Computed properties of Cr2Nb2C3Si (P3m1)

The starting structure is that of Nb4AlC3 (P6_3/mmc), with Al replaced by Si and half of the Nb replaced by Cr in one ordered arrangement.

Method
Structure relaxed by LDA in the program GPAW. Relaxed separately: the machine-learned potential PET-OMat-S.

Computing times, on virtual CPUs of a shared server
Method | k-points | One run
LDA (GPAW) | 11×11×2 | 26 min on 8 CPUs
PET-OMat-S | n/a | under 1 s on 1 CPU
One run is the wall time to compute the 16-atom cell from scratch, at fixed geometry with those k-points, plus any analysis of its bands, orbitals and charges, which differs between methods.

The formation energy's elemental references include diamond-cubic C. Bulk Cr2Nb2C3Si was computed with parallel spins. At its relaxed geometry under LDA, the lower of two antiparallel starts ends within 15 meV per magnetic atom, so the true order is left open. The k-mesh alone can make changes of about 3% in the density of states, so its trend here is hardly resolved.

Properties
Formation energy (eV/atom): PET-OMat-S gives −0.200
Spin moment per atom (μB): LDA gives 0.13
Volume per atom (Å³): LDA gives 10.64, PET-OMat-S gives 11.27
Bulk modulus (GPa): PET-OMat-S gives 209

It has no band gap in LDA, and the states at the Fermi level are mainly Cr d and Nb d.

Stability
At 0 K, PET-OMat-S finds no imaginary vibration in a supercell of 64 atoms.

Structure
The crystal is trigonal (P3m1). Its primitive cell in POSCAR format:
Cr2Nb2C3Si
1.0
-1.503 2.6032 0
-1.503 -2.6032 0
0 0 21.7495
C Si Cr Nb
6 2 4 4
Direct
0.3333 0.6667 0.8883
0.6667 0.3333 0.393
0.6667 0.3333 0.0912
0 0 0.5134
0.3333 0.6667 0.6145
0 0 0.9903
0.3333 0.6667 0.2414
0.6667 0.3333 0.7655
0 0 0.8482
0.6667 0.3333 0.9395
0.3333 0.6667 0.0425
0.6667 0.3333 0.5648
0 0 0.3362
0 0 0.1479
0 0 0.6702
0.3333 0.6667 0.4532